Crystal record: CsRbGaInO4 (P2/m)

This crystal was built from Rb2TlInO4 (P2/m) by replacing 50% of the Rb by Cs in an ordered pattern, then replacing Tl by Ga.

Method
r2SCAN: meta-GGA DFT (our DFT code), gave the structure
HSE06: hybrid DFT (our DFT code), at the r2SCAN geometry
PBEsol: plane-wave DFT (our DFT code), relaxed for itself

Computing times, on virtual CPUs of a shared AMD EPYC server
Method | k-points | One run
r2SCAN (our DFT code) | 4×7×4 | 36 s on 1 CPU
PBEsol (our DFT code) | 4×7×4 | 21 s on 1 CPU
r2SCAN+D3(BJ) (our DFT code) | 4×7×4 | 23 s on 1 CPU
mTASK (VASP) | 4×7×4 | not given
HSE06 (our DFT code) | 3×4×2 | 29 s on 1 CPU
DD-RSH-CAM (our DFT code) | 3×4×2 | 43 s on 1 CPU
One run is the wall time to compute the 8-atom cell from scratch, at fixed geometry with those k-points, plus any analysis of its bands, orbitals and charges, which differs between methods. One run of DD-RSH-CAM (our DFT code) leaves out the run for its permittivity.

A machine-learned potential finds that this structure, once disturbed, distorts and gains at least 36 meV per atom.

Structure
The crystal is monoclinic (P2/m). Its primitive cell in extended XYZ format, in Å:
8
Lattice="-1.6925 5.3554 0 0 0 3.3071 6.8096 0.1231 0" pbc="T T T"
O 4.161 1.22 0
O 0.957 4.259 0
O 1.899 1.42 1.654
O 3.218 4.059 1.654
Cs 0 0 0
Rb -0.846 2.678 1.654
In 2.559 2.739 0
Ga 3.405 0.062 1.654

Stability
At 0 K, r2SCAN finds a vibration that is very soft or unstable, though PBEsol finds no imaginary vibration at the zone centre.

Properties
Band gap (eV): r2SCAN gives 2.77, HSE06 gives 3.64, PBEsol gives 2.13
Formation energy (eV/atom): r2SCAN gives −1.647, PBEsol gives −1.531
Volume per atom (Å³): r2SCAN gives 15.16, PBEsol gives 14.96
Mean static permittivity: PBEsol gives 26.6
Bulk modulus (GPa): PBEsol gives 101
Harmonic-mean electron mass (m_e): r2SCAN gives 0.311, PBEsol gives 0.282

In r2SCAN the gap is indirect; the valence edge is mainly O p. The hybrid DD-RSH-CAM in our DFT code disagrees on the band gap, giving 4.94 eV.